Relaxed structures: CsAu3S2

In CsAu3S2, every Cs atom was replaced by K or Rb. Each began in the structure of CsAu3S2, and the atoms and the lattice relaxed within its symmetry.

CsAu3S2 (P-3m1), relaxed in PBEsol (Quantum ESPRESSO):
{"group": "P-3m1", "cell": {"a": 6.09, "c": 5.317}, "sites": [["Au", "3f", 0, 0.5, 0.5], ["Cs", "1a", 0, 0, 0], ["S", "2d", "1/3", "2/3", 0.2138]]}

CsAu3S2 (P-3m1), relaxed in PBEsol+D3(BJ) (GPAW) (doubtful: it relaxed to a cell whose proportions differ from the given one's by over 8%):
{"group": "P-3m1", "cell": {"a": 6.054, "c": 4.767}, "sites": [["Au", "3f", 0, 0.5, 0.5], ["Cs", "1a", 0, 0, 0], ["S", "2d", "1/3", "2/3", 0.1741]]}

CsAu3S2 (P-3m1), relaxed in MS1 (VASP):
{"group": "P-3m1", "cell": {"a": 6.229, "c": 5.703}, "sites": [["Au", "3f", 0, 0.5, 0.5], ["Cs", "1a", 0, 0, 0], ["S", "2d", "1/3", "2/3", 0.2452]]}

KAu3S2 (P-3m1), relaxed in PBEsol (Quantum ESPRESSO):
{"group": "P-3m1", "cell": {"a": 5.925, "c": 5.054}, "sites": [["Au", "3f", 0, 0.5, 0.5], ["K", "1a", 0, 0, 0], ["S", "2d", "1/3", "2/3", 0.185]]}

KAu3S2 (P-3m1), relaxed in r2SCAN (VASP):
{"group": "P-3m1", "cell": {"a": 6.076, "c": 5.082}, "sites": [["Au", "3f", 0, 0.5, 0.5], ["K", "1a", 0, 0, 0], ["S", "2d", "1/3", "2/3", 0.1959]]}

KAu3S2 (P-3m1), relaxed in MS1 (VASP):
{"group": "P-3m1", "cell": {"a": 5.963, "c": 5.435}, "sites": [["Au", "3f", 0, 0.5, 0.5], ["K", "1a", 0, 0, 0], ["S", "2d", "1/3", "2/3", 0.2119]]}

RbAu3S2 (P-3m1), relaxed in PBEsol (Quantum ESPRESSO):
{"group": "P-3m1", "cell": {"a": 5.996, "c": 5.167}, "sites": [["Au", "3f", 0, 0.5, 0.5], ["Rb", "1a", 0, 0, 0], ["S", "2d", "1/3", "2/3", 0.1976]]}

RbAu3S2 (P-3m1), relaxed in r2SCAN (VASP):
{"group": "P-3m1", "cell": {"a": 6.174, "c": 5.126}, "sites": [["Au", "3f", 0, 0.5, 0.5], ["Rb", "1a", 0, 0, 0], ["S", "2d", "1/3", "2/3", 0.2066]]}

RbAu3S2 (P-3m1), relaxed in PBEsol+D3(BJ) (GPAW):
{"group": "P-3m1", "cell": {"a": 5.922, "c": 4.751}, "sites": [["Au", "3f", 0, 0.5, 0.5], ["Rb", "1a", 0, 0, 0], ["S", "2d", "1/3", "2/3", 0.1617]]}

RbAu3S2 (P-3m1), relaxed in MS1 (VASP):
{"group": "P-3m1", "cell": {"a": 6.071, "c": 5.54}, "sites": [["Au", "3f", 0, 0.5, 0.5], ["Rb", "1a", 0, 0, 0], ["S", "2d", "1/3", "2/3", 0.2255]]}

RbAu3S2 (P-3m1), held on the lattice of CsAu3S2, relaxed in HSE06 (VASP):
{"group": "P-3m1", "cell": {"a": 6.381, "c": 5.587}, "sites": [["Au", "3f", 0, 0.5, 0.5], ["Rb", "1a", 0, 0, 0], ["S", "2d", "1/3", "2/3", 0.2471]]}

RbAu3S2 (P-3m1), held on the lattice of CsAu3S2, relaxed in PBEsol (Quantum ESPRESSO):
{"group": "P-3m1", "cell": {"a": 6.091, "c": 5.311}, "sites": [["Au", "3f", 0, 0.5, 0.5], ["Rb", "1a", 0, 0, 0], ["S", "2d", "1/3", "2/3", 0.2127]]}

RbAu3S2 (P-3m1), held on the lattice of CsAu3S2, relaxed in r2SCAN (VASP):
{"group": "P-3m1", "cell": {"a": 6.32, "c": 5.206}, "sites": [["Au", "3f", 0, 0.5, 0.5], ["Rb", "1a", 0, 0, 0], ["S", "2d", "1/3", "2/3", 0.2223]]}

RbAu3S2 (P-3m1), held on the lattice of CsAu3S2, relaxed in MS1 (VASP):
{"group": "P-3m1", "cell": {"a": 6.229, "c": 5.708}, "sites": [["Au", "3f", 0, 0.5, 0.5], ["Rb", "1a", 0, 0, 0], ["S", "2d", "1/3", "2/3", 0.2447]]}
